Relaxed structures: CaScCuSe3

One point defect at a time was put into CaScCuSe3: Sc vacancy; Li interstitial. The perfect cell has 24 atoms. Its lattice was held, and the atoms relaxed.

CaScCuSe3 (P21/m), relaxed in r2SCAN:
{"group": "P2_1/m", "cell": {"a": 7.958, "b": 3.891, "c": 8.824, "beta": 104.02}, "sites": [["Ca", "2e", 0.1956, 0.75, 0.2489], ["Cu", "2e", 0.0808, 0.75, 0.5836], ["Sc", "2e", 0.3242, 0.25, 0.833], ["Se", "2e", 0.0969, 0.75, 0.8627], ["Se", "2e", 0.2447, 0.25, 0.5202], ["Se", "2e", 0.4338, 0.25, 0.1553]]}

CaScCuSe3 (P21/m), relaxed in r2SCAN+D3(BJ):
{"group": "P2_1/m", "cell": {"a": 7.881, "b": 3.867, "c": 8.755, "beta": 104.0}, "sites": [["Ca", "2e", 0.1963, 0.75, 0.2492], ["Cu", "2e", 0.0813, 0.75, 0.5842], ["Sc", "2e", 0.3237, 0.25, 0.8336], ["Se", "2e", 0.0954, 0.75, 0.8641], ["Se", "2e", 0.2471, 0.25, 0.52], ["Se", "2e", 0.4339, 0.25, 0.1563]]}

A neutral Sc vacancy in CaScCuSe3 (P21/m), 24-atom cell, relaxed in r2SCAN:
23
Lattice="0 -7.781 0 7.9575 0 0.0108 -2.1501 3.8905 8.5584" pbc="T T T"
Se 6.89 -6.849 1.182
Se 6.89 -2.877 1.182
Se 3.113 -6.828 1.361
Se 3.113 -2.898 1.361
Sc 4.995 -0.973 1.372
Ca 1.008 -4.863 1.917
Ca 1.031 -0.973 1.942
Cu 6.359 -2.958 3.508
Cu 6.359 1.013 3.508
Se 5.041 -0.973 4.121
Se 5.122 -4.863 4.234
Se 0.739 -2.906 4.467
Se 0.739 0.961 4.467
Cu -0.555 -4.863 5.002
Cu -0.62 -0.973 4.961
Ca 4.777 -2.917 6.626
Ca 4.777 0.972 6.626
Se 2.658 -0.973 7.06
Se 2.666 2.918 7.176
Sc 0.842 -2.881 7.289
Sc 0.842 0.936 7.289
Se -1.079 -0.973 7.385
Se -1.051 2.918 7.364

A neutral Sc vacancy in CaScCuSe3 (P21/m), 24-atom cell, relaxed in PBEsol:
23
Lattice="0 -7.6905 0 7.8257 0 -0.0005 -2.1266 3.8453 8.4741" pbc="T T T"
Se 6.764 -6.747 1.136
Se 6.764 -2.866 1.136
Sc 4.914 -0.961 1.349
Se 3.07 -6.73 1.359
Se 3.07 -2.883 1.359
Ca 1.002 -0.961 1.94
Ca 0.977 -4.807 1.96
Cu 6.28 -2.899 3.463
Cu 6.28 0.976 3.463
Se 4.988 -4.807 4.093
Se 4.931 -0.961 4.063
Se 0.768 -2.88 4.442
Se 0.768 0.957 4.442
Cu -0.581 -4.807 4.976
Cu -0.596 -0.961 4.955
Ca 4.692 -2.893 6.46
Ca 4.692 0.97 6.46
Se 2.627 -0.961 7.059
Se 2.615 2.884 7.091
Sc 0.798 -2.85 7.2
Sc 0.798 0.927 7.2
Se -1.103 -0.961 7.339
Se -1.074 2.884 7.331

A neutral Sc vacancy in CaScCuSe3 (P21/m), 24-atom cell, relaxed in r2SCAN+D3(BJ):
23
Lattice="0 -7.734 0 7.8807 0 0.0105 -2.1296 3.867 8.4923" pbc="T T T"
Se 6.825 -6.797 1.159
Se 6.825 -2.871 1.159
Se 3.094 -6.775 1.37
Se 3.094 -2.893 1.37
Sc 4.949 -0.967 1.357
Ca 1.002 -4.834 1.935
Ca 1.026 -0.967 1.942
Cu 6.299 -2.934 3.478
Cu 6.299 1.001 3.478
Se 4.972 -0.967 4.088
Se 5.033 -4.834 4.157
Se 0.757 -2.894 4.439
Se 0.757 0.96 4.439
Cu -0.604 -0.967 4.93
Cu -0.57 -4.834 4.964
Ca 4.731 -2.903 6.536
Ca 4.731 0.969 6.536
Se 2.646 -0.967 7.037
Se 2.643 2.9 7.109
Sc 0.828 -2.864 7.235
Sc 0.828 0.93 7.235
Se -1.081 -0.967 7.339
Se -1.055 2.9 7.324

A neutral Li interstitial in CaScCuSe3 (P21/m), 24-atom cell, relaxed in r2SCAN:
25
Lattice="0 -7.781 0 7.9575 0 0.0108 -2.1501 3.8905 8.5584" pbc="T T T"
Se 6.868 -6.808 1.193
Se 6.865 -2.918 1.199
Se 3.071 -6.808 1.327
Sc 4.989 -4.853 1.404
Se 3.089 -2.918 1.355
Sc 4.989 -0.983 1.404
Ca 0.951 -4.844 2.012
Ca 0.951 -0.991 2.012
Cu 6.416 -2.918 3.582
Cu 6.402 0.973 3.584
Li 3.337 0.973 3.776
Se 4.965 -4.866 4.153
Se 4.965 -0.969 4.153
Se 0.81 -2.918 4.419
Se 0.842 0.973 4.441
Cu -0.594 -4.863 4.985
Cu -0.594 -0.973 4.985
Ca 4.812 -2.918 6.549
Ca 4.884 0.973 6.692
Sc 0.827 -2.918 7.093
Se 2.72 -0.971 7.223
Sc 0.831 0.973 7.176
Se 2.72 2.916 7.223
Se -1.048 -0.986 7.38
Se -1.048 2.931 7.38

A neutral Li interstitial in CaScCuSe3 (P21/m), 24-atom cell, relaxed in PBEsol:
25
Lattice="0 -7.6905 0 7.8257 0 -0.0005 -2.1266 3.8453 8.4741" pbc="T T T"
Se 6.772 -2.884 1.148
Se 6.772 -6.729 1.153
Se 3.01 -6.729 1.296
Sc 4.912 -4.797 1.382
Se 3.032 -2.884 1.35
Sc 4.912 -0.971 1.382
Ca 0.933 -4.789 2.021
Ca 0.933 -0.979 2.021
Cu 6.313 -2.884 3.504
Cu 6.273 0.961 3.518
Li 3.289 0.961 3.713
Se 4.864 -4.793 4.107
Se 4.864 -0.975 4.107
Se 0.819 -2.884 4.375
Se 0.825 0.961 4.4
Cu -0.588 -4.803 4.963
Cu -0.588 -0.965 4.963
Ca 4.723 -2.884 6.463
Ca 4.791 0.961 6.574
Sc 0.795 -2.884 7.022
Se 2.667 -0.958 7.137
Sc 0.796 0.961 7.109
Se 2.667 2.88 7.137
Se -1.063 -0.977 7.332
Se -1.063 2.899 7.332

A neutral Li interstitial in CaScCuSe3 (P21/m), 24-atom cell, relaxed in r2SCAN+D3(BJ):
25
Lattice="0 -7.734 0 7.8807 0 0.0105 -2.1296 3.867 8.4923" pbc="T T T"
Se 6.813 -6.767 1.174
Se 6.811 -2.9 1.177
Se 3.039 -6.767 1.317
Sc 4.945 -4.824 1.39
Se 3.058 -2.9 1.356
Sc 4.945 -0.977 1.39
Ca 0.949 -4.816 2.007
Ca 0.949 -0.985 2.007
Cu 6.356 -2.9 3.548
Cu 6.332 0.967 3.554
Li 3.304 0.967 3.747
Se 4.899 -4.831 4.125
Se 4.899 -0.97 4.125
Se 0.827 -2.9 4.382
Se 0.842 0.967 4.406
Cu -0.587 -4.83 4.952
Cu -0.587 -0.97 4.952
Ca 4.761 -2.9 6.493
Ca 4.832 0.967 6.621
Sc 0.817 -2.9 7.042
Sc 0.817 0.967 7.126
Se 2.696 -0.963 7.158
Se 2.696 2.897 7.158
Se -1.05 -0.981 7.336
Se -1.05 2.915 7.336
